Relaxed structures: GdGaO3

Films of GdGaO3 with (001) faces were cut to different thicknesses. Each has the bulk's composition, and bare surfaces. Indices refer to the conventional cell of the ordered crystal (C2/m). The in-plane lattice was held at the bulk's, and all atoms relaxed.

The (001) surface of GdGaO3 (C2/m), 5.8 Å film, spin-polarized, relaxed in PBEsol:
10
Lattice="3.6558 0 0 -1.8279 6.4168 0 0 0 17.4582" pbc="T T F"
O 0 2.72 6.238
O 1.828 0.191 6.909
Ga 0 1.1 6.967
Gd 0 4.387 7.485
O 1.828 4.226 8.625
O 0 1.347 8.833
Gd 1.828 1.187 9.973
Ga 1.828 4.473 10.491
O 0 5.383 10.549
O 1.828 2.854 11.22

The (001) surface of GdGaO3 (C2/m), 11.6 Å film, spin-polarized, relaxed in PBEsol:
20
Lattice="3.6558 0 0 -1.8279 6.4168 0 0 0 23.2382" pbc="T T F"
O 0 1.706 6.488
O 0 5.626 6.979
Ga 0 0.103 7.26
Gd 0 3.468 7.545
O 1.828 3.36 8.768
O 0 0.226 9.139
Ga 1.828 4.817 10.019
O 0 5.171 10.452
Gd 1.828 1.179 10.57
O 1.828 3.596 11.524
O 0 1.556 11.714
Gd 0 3.973 12.668
O 0 6.398 12.786
Ga 0 0.335 13.219
O 1.828 4.926 14.099
O 0 1.792 14.47
Gd 1.828 1.684 15.693
Ga 1.828 5.049 15.978
O 0 5.943 16.259
O 1.828 3.446 16.75

The (001) surface of GdGaO3 (C2/m), 17.3 Å film, spin-polarized, relaxed in PBEsol:
30
Lattice="3.6558 0 0 -1.8279 6.4168 0 0 0 29.0182" pbc="T T F"
O 0 1.958 6.426
Gd 0 3.904 7.095
O 0 6.139 7.079
Ga 0 0.484 7.415
O 1.828 3.986 8.225
O 0 0.483 9.334
Ga 1.828 4.91 9.818
O 0 5.187 10.382
Gd 1.828 1.089 10.852
O 1.828 3.382 11.028
O 0 1.555 12.19
Gd 0 3.877 12.336
O 0 6.198 12.844
Ga 0 0.093 13.434
O 1.828 4.354 13.76
O 0 0.376 15.258
Ga 1.828 4.638 15.584
O 0 4.949 16.174
Gd 1.828 0.854 16.682
O 1.828 3.176 16.828
O 0 1.348 17.99
Gd 0 3.642 18.167
O 0 5.96 18.636
Ga 1.828 6.238 19.201
O 1.828 4.247 19.684
O 0 0.745 20.793
Ga 1.828 4.247 21.603
Gd 1.828 0.827 21.923
O 0 5.009 21.939
O 1.828 2.772 22.592
